Relaxed structures: Si5Ge2Sn3

Hydrostatic pressure was applied to Si5Ge2Sn3. The atoms and the lattice relaxed at each pressure.

Si5Ge2Sn3 (R3m), at 1.5 GPa, relaxed in PBEsol (VASP):
{"group": "R3m", "cell": {"a": 4.049, "c": 50.393}, "sites": [["Ge", "3a", 0, 0, 0.1091], ["Ge", "3a", 0, 0, 0.2424], ["Si", "3a", 0, 0, 0.4562], ["Si", "3a", 0, 0, 0.5027], ["Si", "3a", 0, 0, 0.6468], ["Si", "3a", 0, 0, 0.8487], ["Si", "3a", 0, 0, 0.8951], ["Sn", "3a", 0, 0, 0.0572], ["Sn", "3a", 0, 0, 0.2946], ["Sn", "3a", 0, 0, 0.6972]]}

Si5Ge2Sn3 (R3m), at 3 GPa, relaxed in PBEsol (VASP):
{"group": "R3m", "cell": {"a": 4.021, "c": 50.098}, "sites": [["Ge", "3a", 0, 0, 0.7576], ["Ge", "3a", 0, 0, 0.8908], ["Si", "3a", 0, 0, 0.1049], ["Si", "3a", 0, 0, 0.1514], ["Si", "3a", 0, 0, 0.3532], ["Si", "3a", 0, 0, 0.4973], ["Si", "3a", 0, 0, 0.5437], ["Sn", "3a", 0, 0, 0.3029], ["Sn", "3a", 0, 0, 0.7056], ["Sn", "3a", 0, 0, 0.9426]]}

Si5Ge2Sn3 (R3m), at 6 GPa, relaxed in PBEsol (VASP):
{"group": "R3m", "cell": {"a": 3.971, "c": 49.584}, "sites": [["Ge", "3a", 0, 0, 0.7578], ["Ge", "3a", 0, 0, 0.8906], ["Si", "3a", 0, 0, 0.105], ["Si", "3a", 0, 0, 0.1515], ["Si", "3a", 0, 0, 0.3533], ["Si", "3a", 0, 0, 0.4971], ["Si", "3a", 0, 0, 0.5436], ["Sn", "3a", 0, 0, 0.303], ["Sn", "3a", 0, 0, 0.7059], ["Sn", "3a", 0, 0, 0.9422]]}
